Relaxed structures: YbP

One point defect at a time was put into YbP: Yb vacancy; P interstitial. The perfect cell has 32 atoms. Its lattice was held, and the atoms relaxed.

A neutral Yb vacancy in YbP (Fm-3m), 32-atom cell, relaxed in r2SCAN:
{"group": "Im-3m", "cell": {"a": 11.203}, "sites": [["P", "8c", 0.25, 0.25, 0.25], ["P", "12d", 0, 0.25, 0.5], ["P", "12e", 0, 0, 0.2577], ["Yb", "6b", 0, 0, 0.5], ["Yb", "24h", 0, 0.2484, 0.2484]]}

A neutral Yb vacancy in YbP (Fm-3m), 32-atom cell, relaxed in PBEsol:
{"group": "Im-3m", "cell": {"a": 11.03}, "sites": [["P", "8c", 0.25, 0.25, 0.25], ["P", "12d", 0, 0.25, 0.5], ["P", "12e", 0, 0, 0.256], ["Yb", "6b", 0, 0, 0.5], ["Yb", "24h", 0, 0.2486, 0.2486]]}

A neutral P interstitial in YbP (Fm-3m), 32-atom cell, relaxed in r2SCAN:
{"group": "R3m", "cell": {"a": 15.844, "c": 9.702}, "sites": [["P", "3a", 0, 0, 0.5212], ["P", "3a", 0, 0, 0.7525], ["P", "9b", 0.084, 0.1681, 0.1784], ["P", "9b", 0.1542, 0.0771, 0.8295], ["P", "9b", 0.17, 0.3401, 0.8345], ["P", "18c", 0.0019, 0.256, 0.4983], ["Yb", "3a", 0, 0, 0.0359], ["Yb", "9b", 0.0945, 0.189, 0.6579], ["Yb", "9b", 0.1685, 0.3369, 0.3308], ["Yb", "9b", 0.1687, 0.0844, 0.3422], ["Yb", "18c", 0.0039, 0.2492, 0.0016]]}

A neutral P interstitial in YbP (Fm-3m), 32-atom cell, relaxed in PBEsol:
{"group": "R3m", "cell": {"a": 15.599, "c": 9.552}, "sites": [["P", "3a", 0, 0, 0.5157], ["P", "3a", 0, 0, 0.7523], ["P", "9b", 0.0842, 0.1685, 0.1783], ["P", "9b", 0.1578, 0.0789, 0.8313], ["P", "9b", 0.1701, 0.3401, 0.835], ["P", "18c", 0.0016, 0.2559, 0.4981], ["Yb", "3a", 0, 0, 0.0332], ["Yb", "9b", 0.0936, 0.1872, 0.6588], ["Yb", "9b", 0.168, 0.084, 0.3424], ["Yb", "9b", 0.1687, 0.3373, 0.3317], ["Yb", "18c", 0.0034, 0.2487, 0.0011]]}
